Relaxed structures: Ti4AlN3

The amount of Cd in Ti4AlN3 was varied, by putting it in place of one Ti atom (3-fold site) in cells of 64 and 16 atoms. In each cell the atoms and the lattice relaxed.

Ti4AlN3 (P63/mmc), relaxed in vdW-DF2 (VASP):
{"group": "P6_3/mmc", "cell": {"a": 3.048, "c": 23.745}, "sites": [["Al", "2c", "1/3", "2/3", 0.25], ["N", "2a", 0, 0, 0], ["N", "4f", "1/3", "2/3", 0.6061], ["Ti", "4e", 0, 0, 0.1555], ["Ti", "4f", "1/3", "2/3", 0.0542]]}

Ti4AlN3 (P63/mmc), relaxed in BLYP (Quantum ESPRESSO):
{"group": "P6_3/mmc", "cell": {"a": 3.034, "c": 23.632}, "sites": [["Al", "2c", "1/3", "2/3", 0.25], ["N", "2a", 0, 0, 0], ["N", "4f", "1/3", "2/3", 0.606], ["Ti", "4e", 0, 0, 0.1546], ["Ti", "4f", "1/3", "2/3", 0.0539]]}

Ti4AlN3 (P63/mmc), relaxed in r2SCAN+D3(BJ)-ATM+SOC (our DFT code):
{"group": "P6_3/mmc", "cell": {"a": 2.972, "c": 23.327}, "sites": [["Al", "2c", "1/3", "2/3", 0.25], ["N", "2a", 0, 0, 0], ["N", "4f", "1/3", "2/3", 0.6053], ["Ti", "4e", 0, 0, 0.1545], ["Ti", "4f", "1/3", "2/3", 0.0538]]}

Cd substituting for Ti (3-fold site) in Ti4AlN3 (P63/mmc), 3.12% Cd, relaxed in r2SCAN (our DFT code):
{"group": "P3m1", "cell": {"a": 5.968, "c": 23.548}, "sites": [["Al", "1b", "1/3", "2/3", 0.7497], ["Al", "1c", "2/3", "1/3", 0.2493], ["Al", "3d", 0.1772, 0.3543, 0.2546], ["Al", "3d", 0.3333, 0.1666, 0.7496], ["Cd", "1a", 0, 0, 0.1756], ["N", "1a", 0, 0, 0.5013], ["N", "1a", 0, 0, 0.9977], ["N", "1b", "1/3", "2/3", 0.1031], ["N", "1b", "1/3", "2/3", 0.3969], ["N", "1c", "2/3", "1/3", 0.6058], ["N", "1c", "2/3", "1/3", 0.8935], ["N", "3d", 0.0019, 0.501, 0.9975], ["N", "3d", 0.1668, 0.3335, 0.8931], ["N", "3d", 0.1668, 0.3336, 0.6058], ["N", "3d", 0.3332, 0.1666, 0.3964], ["N", "3d", 0.344, 0.172, 0.1003], ["N", "3d", 0.5, 0, 0.5013], ["Ti", "1a", 0, 0, 0.3474], ["Ti", "1a", 0, 0, 0.6547], ["Ti", "1a", 0, 0, 0.8446], ["Ti", "1b", "1/3", "2/3", 0.5548], ["Ti", "1b", "1/3", "2/3", 0.9455], ["Ti", "1c", "2/3", "1/3", 0.048], ["Ti", "1c", "2/3", "1/3", 0.4477], ["Ti", "3d", 0, 0.5, 0.6548], ["Ti", "3d", 0.1662, 0.3325, 0.0523], ["Ti", "3d", 0.1663, 0.3326, 0.4475], ["Ti", "3d", 0.3329, 0.1664, 0.9442], ["Ti", "3d", 0.3334, 0.1667, 0.5549], ["Ti", "3d", 0.5003, 0.0006, 0.8444], ["Ti", "3d", 0.5008, 0.0017, 0.3477], ["Ti", "3d", 0.5015, 0.003, 0.1504]]}

Cd substituting for Ti (3-fold site) in Ti4AlN3 (P63/mmc), 3.12% Cd, relaxed in PBEsol (our DFT code):
{"group": "P3m1", "cell": {"a": 5.932, "c": 23.416}, "sites": [["Al", "1b", "1/3", "2/3", 0.7496], ["Al", "1c", "2/3", "1/3", 0.2492], ["Al", "3d", 0.1773, 0.3547, 0.2548], ["Al", "3d", 0.3333, 0.1666, 0.7496], ["Cd", "1a", 0, 0, 0.1755], ["N", "1a", 0, 0, 0.5014], ["N", "1a", 0, 0, 0.9976], ["N", "1b", "1/3", "2/3", 0.1031], ["N", "1b", "1/3", "2/3", 0.3967], ["N", "1c", "2/3", "1/3", 0.6061], ["N", "1c", "2/3", "1/3", 0.8931], ["N", "3d", 0.002, 0.501, 0.9974], ["N", "3d", 0.1668, 0.3335, 0.8928], ["N", "3d", 0.1668, 0.3336, 0.6061], ["N", "3d", 0.3333, 0.1666, 0.3964], ["N", "3d", 0.3432, 0.1716, 0.1005], ["N", "3d", 0.5, 0, 0.5013], ["Ti", "1a", 0, 0, 0.3482], ["Ti", "1a", 0, 0, 0.6543], ["Ti", "1a", 0, 0, 0.845], ["Ti", "1b", "1/3", "2/3", 0.5548], ["Ti", "1b", "1/3", "2/3", 0.9454], ["Ti", "1c", "2/3", "1/3", 0.0478], ["Ti", "1c", "2/3", "1/3", 0.4478], ["Ti", "3d", 0.0001, 0.5, 0.6544], ["Ti", "3d", 0.1664, 0.3327, 0.4477], ["Ti", "3d", 0.1664, 0.3328, 0.052], ["Ti", "3d", 0.333, 0.1665, 0.9442], ["Ti", "3d", 0.3334, 0.1667, 0.5549], ["Ti", "3d", 0.5003, 0.0006, 0.8447], ["Ti", "3d", 0.5008, 0.0015, 0.3481], ["Ti", "3d", 0.5015, 0.003, 0.1498]]}

Cd substituting for Ti (3-fold site) in Ti4AlN3 (P63/mmc), 3.12% Cd, relaxed in vdW-DF2 (VASP):
{"group": "P3m1", "cell": {"a": 6.108, "c": 23.907}, "sites": [["Al", "1b", "1/3", "2/3", 0.7495], ["Al", "1c", "2/3", "1/3", 0.2495], ["Al", "3d", 0.1824, 0.3649, 0.2551], ["Al", "3d", 0.3335, 0.1667, 0.7495], ["Cd", "1a", 0, 0, 0.1798], ["N", "1a", 0, 0, 0.5016], ["N", "1a", 0, 0, 0.9972], ["N", "1b", "1/3", "2/3", 0.1034], ["N", "1b", "1/3", "2/3", 0.3967], ["N", "1c", "2/3", "1/3", 0.6068], ["N", "1c", "2/3", "1/3", 0.8923], ["N", "3d", 0.002, 0.501, 0.997], ["N", "3d", 0.1668, 0.3335, 0.892], ["N", "3d", 0.1668, 0.3336, 0.6068], ["N", "3d", 0.3332, 0.1666, 0.396], ["N", "3d", 0.3451, 0.1726, 0.1003], ["N", "3d", 0.5, 0, 0.5016], ["Ti", "1a", 0, 0, 0.3469], ["Ti", "1a", 0, 0, 0.6558], ["Ti", "1a", 0, 0, 0.8432], ["Ti", "1b", "1/3", "2/3", 0.5552], ["Ti", "1b", "1/3", "2/3", 0.945], ["Ti", "1c", "2/3", "1/3", 0.0473], ["Ti", "1c", "2/3", "1/3", 0.4478], ["Ti", "3d", 0.0001, 0.5001, 0.6559], ["Ti", "3d", 0.1655, 0.331, 0.0524], ["Ti", "3d", 0.1662, 0.3325, 0.4477], ["Ti", "3d", 0.3325, 0.1663, 0.9434], ["Ti", "3d", 0.3334, 0.1667, 0.5555], ["Ti", "3d", 0.5002, 0.0004, 0.843], ["Ti", "3d", 0.501, 0.0019, 0.3471], ["Ti", "3d", 0.5021, 0.0042, 0.1507]]}

Cd substituting for Ti (3-fold site) in Ti4AlN3 (P63/mmc), 3.12% Cd, relaxed in r2SCAN+D3(BJ)-ATM+SOC (our DFT code):
{"group": "P3m1", "cell": {"a": 5.951, "c": 23.477}, "sites": [["Al", "1b", "1/3", "2/3", 0.7497], ["Al", "1c", "2/3", "1/3", 0.2494], ["Al", "3d", 0.1771, 0.3542, 0.2545], ["Al", "3d", 0.3332, 0.1666, 0.7496], ["Cd", "1a", 0, 0, 0.1756], ["N", "1a", 0, 0, 0.5013], ["N", "1a", 0, 0, 0.9977], ["N", "1b", "1/3", "2/3", 0.1032], ["N", "1b", "1/3", "2/3", 0.3968], ["N", "1c", "2/3", "1/3", 0.6059], ["N", "1c", "2/3", "1/3", 0.8934], ["N", "3d", 0.0019, 0.501, 0.9976], ["N", "3d", 0.1668, 0.3335, 0.8931], ["N", "3d", 0.1668, 0.3336, 0.6059], ["N", "3d", 0.3332, 0.1666, 0.3963], ["N", "3d", 0.3438, 0.1719, 0.1005], ["N", "3d", 0.5, 0, 0.5012], ["Ti", "1a", 0, 0, 0.3472], ["Ti", "1a", 0, 0, 0.6548], ["Ti", "1a", 0, 0, 0.8445], ["Ti", "1b", "1/3", "2/3", 0.5547], ["Ti", "1b", "1/3", "2/3", 0.9455], ["Ti", "1c", "2/3", "1/3", 0.0481], ["Ti", "1c", "2/3", "1/3", 0.4476], ["Ti", "3d", 0, 0.5, 0.6549], ["Ti", "3d", 0.1662, 0.3325, 0.0523], ["Ti", "3d", 0.1663, 0.3326, 0.4475], ["Ti", "3d", 0.333, 0.1665, 0.9442], ["Ti", "3d", 0.3334, 0.1667, 0.5549], ["Ti", "3d", 0.5003, 0.0006, 0.8442], ["Ti", "3d", 0.5008, 0.0016, 0.3475], ["Ti", "3d", 0.5014, 0.0029, 0.1507]]}

Cd substituting for Ti (3-fold site) in Ti4AlN3 (P63/mmc), 12.5% Cd, relaxed in r2SCAN (our DFT code):
16
Lattice="2.9905 0 0 -1.4953 2.5899 0 0 0 24.3525" pbc="T T T"
Ti 0 1.727 0.994
N 1.495 0.863 1.927
Cd 0 0 4.129
Al 0 1.727 6.57
Ti 0 0 8.738
N 1.495 0.863 9.896
Ti 0 1.727 11.093
N 0 0 12.348
Ti 1.495 0.863 13.607
N 0 1.727 14.808
Ti 0 0 15.953
Al 1.495 0.863 18.189
Ti 0 0 20.421
N 0 1.727 21.56
Ti 1.495 0.863 22.767
N 0 0 23.997

Cd substituting for Ti (3-fold site) in Ti4AlN3 (P63/mmc), 12.5% Cd, relaxed in PBEsol (our DFT code):
16
Lattice="2.9756 0 0 -1.4878 2.577 0 0 0 24.0331" pbc="T T T"
Ti 0 1.718 1.011
N 1.488 0.859 1.98
Cd 0 0 4.036
Al 0 1.718 6.426
Ti 0 0 8.585
N 1.488 0.859 9.718
Ti 0 1.718 10.915
N 0 0 12.162
Ti 1.488 0.859 13.408
N 0 1.718 14.607
Ti 0 0 15.733
Al 1.488 0.859 17.961
Ti 0 0 20.19
N 0 1.718 21.302
Ti 1.488 0.859 22.511
N 0 0 23.737

Cd substituting for Ti (3-fold site) in Ti4AlN3 (P63/mmc), 12.5% Cd, relaxed in vdW-DF2 (VASP):
16
Lattice="3.0552 0 0 -1.5276 2.6459 0 0 0 25.6494" pbc="T T T"
Ti 0 1.764 0.804
N 1.528 0.882 1.648
Cd 0 0 4.507
Al 0 1.764 7.263
Ti 0 0 9.47
N 1.528 0.882 10.653
Ti 0 1.764 11.883
N 0 0 13.16
Ti 1.528 0.882 14.45
N 0 1.764 15.685
Ti 0 0 16.85
Al 1.528 0.882 19.098
Ti 0 0 21.331
N 0 1.764 22.502
Ti 1.528 0.882 23.756
N 0 0 24.961

Cd substituting for Ti (3-fold site) in Ti4AlN3 (P63/mmc), 12.5% Cd, relaxed in BLYP (Quantum ESPRESSO):
16
Lattice="3.0389 0 0 -1.5195 2.6318 0 0 0 25.816" pbc="T T T"
Ti 0 1.755 0.719
N 1.519 0.877 1.54
Cd 0 0 4.677
Al 0 1.755 7.409
Ti 0 0 9.625
N 1.519 0.877 10.786
Ti 0 1.755 12.014
N 0 0 13.28
Ti 1.519 0.877 14.559
N 0 1.755 15.793
Ti 0 0 16.934
Al 1.519 0.877 19.195
Ti 0 0 21.439
N 0 1.755 22.589
Ti 1.519 0.877 23.846
N 0 0 25.031

Cd substituting for Ti (3-fold site) in Ti4AlN3 (P63/mmc), 12.5% Cd, relaxed in r2SCAN+D3(BJ)-ATM+SOC (our DFT code):
16
Lattice="2.9843 0 0 -1.4922 2.5845 0 0 0 24.1417" pbc="T T T"
Ti 0 1.723 1.02
N 1.492 0.861 1.973
Cd 0 0 4.079
Al 0 1.723 6.465
Ti 0 0 8.615
N 1.492 0.861 9.773
Ti 0 1.723 10.967
N 0 0 12.219
Ti 1.492 0.861 13.474
N 0 1.723 14.67
Ti 0 0 15.816
Al 1.492 0.861 18.039
Ti 0 0 20.262
N 0 1.723 21.396
Ti 1.492 0.861 22.602
N 0 0 23.834
